Relaxed structures: Co9Cu5

Biaxial strain was applied to Co9Cu5 in the (001) plane. Positive strain is tensile. Indices refer to the conventional cell of the ordered crystal (Amm2). On the hexagonal axes of the simpler crystal in which Co and Cu aren't told apart, (001) is of the type {10-10}. The atoms and the rest of the lattice relaxed, so that the only stress is the imposed one.

Co9Cu5 (Amm2), +1.2% biaxial strain in the (001) plane, spin-polarized, relaxed in PBEsol (VASP):
{"group": "Amm2", "cell": {"a": 4.066, "b": 17.407, "c": 4.292}, "sites": [["Co", "2b", 0.5, 0, 0.3235], ["Co", "4d", 0, 0.0715, 0.1764], ["Co", "4d", 0, 0.2145, 0.1662], ["Co", "4e", 0.5, 0.1441, 0.3258], ["Co", "4e", 0.5, 0.2163, 0.8353], ["Cu", "2a", 0, 0, 0.6717], ["Cu", "4d", 0, 0.1437, 0.669], ["Cu", "4e", 0.5, 0.0721, 0.8296]]}

Co9Cu5 (Amm2), +2.4% biaxial strain in the (001) plane, spin-polarized, relaxed in PBEsol (VASP):
{"group": "Amm2", "cell": {"a": 4.114, "b": 17.614, "c": 4.249}, "sites": [["Co", "2b", 0.5, 0, 0.6791], ["Co", "4d", 0, 0.0716, 0.821], ["Co", "4d", 0, 0.2147, 0.8312], ["Co", "4e", 0.5, 0.1446, 0.6764], ["Co", "4e", 0.5, 0.216, 0.1677], ["Cu", "2a", 0, 0, 0.3251], ["Cu", "4d", 0, 0.1437, 0.3282], ["Cu", "4e", 0.5, 0.0721, 0.1734]]}

Co9Cu5 (Amm2), +3.6% biaxial strain in the (001) plane, spin-polarized, relaxed in PBEsol (VASP):
{"group": "Amm2", "cell": {"a": 4.162, "b": 17.82, "c": 4.208}, "sites": [["Co", "2b", 0.5, 0, 0.3181], ["Co", "4d", 0, 0.0717, 0.1817], ["Co", "4d", 0, 0.2149, 0.1717], ["Co", "4e", 0.5, 0.1452, 0.3213], ["Co", "4e", 0.5, 0.2156, 0.8289], ["Cu", "2a", 0, 0, 0.6782], ["Cu", "4d", 0, 0.1437, 0.6748], ["Cu", "4e", 0.5, 0.0721, 0.8235]]}

Co9Cu5 (Amm2), +3.6% biaxial strain in the (001) plane, other dimensions held, spin-polarized, relaxed in PBEsol (VASP):
{"group": "Amm2", "cell": {"a": 4.162, "b": 17.82, "c": 4.336}, "sites": [["Co", "2b", 0.5, 0, 0.6794], ["Co", "4d", 0, 0.0717, 0.8211], ["Co", "4d", 0, 0.2146, 0.8322], ["Co", "4e", 0.5, 0.1447, 0.6769], ["Co", "4e", 0.5, 0.2165, 0.1653], ["Cu", "2a", 0, 0, 0.326], ["Cu", "4d", 0, 0.1439, 0.3292], ["Cu", "4e", 0.5, 0.0722, 0.1727]]}
